Relaxed structures: Sc3In2N5

Films of Sc3In2N5 with (010) faces were cut to different thicknesses. Each has the bulk's composition, and bare surfaces. The in-plane lattice was held at the bulk's, and all atoms relaxed.

The (010) surface of Sc3In2N5 (Immm), 4.6 Å film, relaxed in PBEsol (VASP):
20
Lattice="15.9958 0 0 0 3.2291 0 0 0 15.2763" pbc="T T F"
N 3.153 0 6.446
N 12.843 0 6.446
N 6.442 0 6.522
N 9.553 0 6.522
In 4.784 1.615 6.498
Sc 7.998 1.615 6.515
In 11.212 1.615 6.498
Sc 1.614 1.615 6.62
Sc 14.382 1.615 6.62
N 0 0 6.672
N 7.998 1.615 8.604
Sc 6.384 0 8.656
Sc 9.612 0 8.656
Sc 0 0 8.761
In 3.214 0 8.778
In 12.782 0 8.778
N 1.556 1.615 8.755
N 4.845 1.615 8.83
N 11.151 1.615 8.83
N 14.44 1.615 8.755

The (010) surface of Sc3In2N5 (Immm), 6.8 Å film, relaxed in PBEsol (VASP):
30
Lattice="15.9958 0 0 0 3.2291 0 0 0 17.5525" pbc="T T F"
N 3.158 0 6.463
N 6.466 0 6.529
N 9.53 0 6.529
N 12.837 0 6.463
In 4.823 1.615 6.475
In 11.173 1.615 6.475
N 0 0 6.596
Sc 1.597 1.615 6.603
Sc 7.998 1.615 6.586
Sc 14.399 1.615 6.603
Sc 0 0 8.776
In 3.219 0 8.776
Sc 6.361 0 8.776
Sc 9.635 0 8.776
In 12.777 0 8.776
N 1.529 1.615 8.776
N 4.851 1.615 8.776
N 7.998 1.615 8.776
N 11.145 1.615 8.776
N 14.466 1.615 8.776
Sc 1.597 1.615 10.949
Sc 14.399 1.615 10.949
N 0 0 10.957
N 6.466 0 11.024
N 9.53 0 11.024
Sc 7.998 1.615 10.966
N 3.158 0 11.09
N 12.837 0 11.09
In 4.823 1.615 11.078
In 11.173 1.615 11.078

The (010) surface of Sc3In2N5 (Immm), 9.1 Å film, relaxed in PBEsol (VASP):
40
Lattice="15.9958 0 0 0 3.2291 0 0 0 19.8288" pbc="T T F"
N 3.165 0 6.456
N 6.461 0 6.54
N 9.535 0 6.54
N 12.831 0 6.456
In 4.813 1.615 6.474
In 11.183 1.615 6.474
N 0 0 6.606
Sc 1.577 1.615 6.611
Sc 7.998 1.615 6.577
Sc 14.418 1.615 6.611
N 7.998 1.615 8.739
Sc 0 0 8.814
In 3.193 0 8.751
Sc 6.374 0 8.764
Sc 9.622 0 8.764
In 12.803 0 8.751
N 1.517 1.615 8.763
N 4.852 1.615 8.797
N 11.144 1.615 8.797
N 14.479 1.615 8.763
N 3.146 0 11.032
N 12.85 0 11.032
Sc 7.998 1.615 11.015
N 0 0 11.09
N 6.481 0 11.066
N 9.515 0 11.066
Sc 1.624 1.615 11.065
In 4.805 1.615 11.078
In 11.191 1.615 11.078
Sc 14.372 1.615 11.065
Sc 6.421 0 13.217
Sc 9.575 0 13.217
N 7.998 1.615 13.223
Sc 0 0 13.251
N 1.537 1.615 13.288
N 14.459 1.615 13.288
In 3.185 0 13.355
In 12.811 0 13.355
N 4.833 1.615 13.373
N 11.163 1.615 13.373
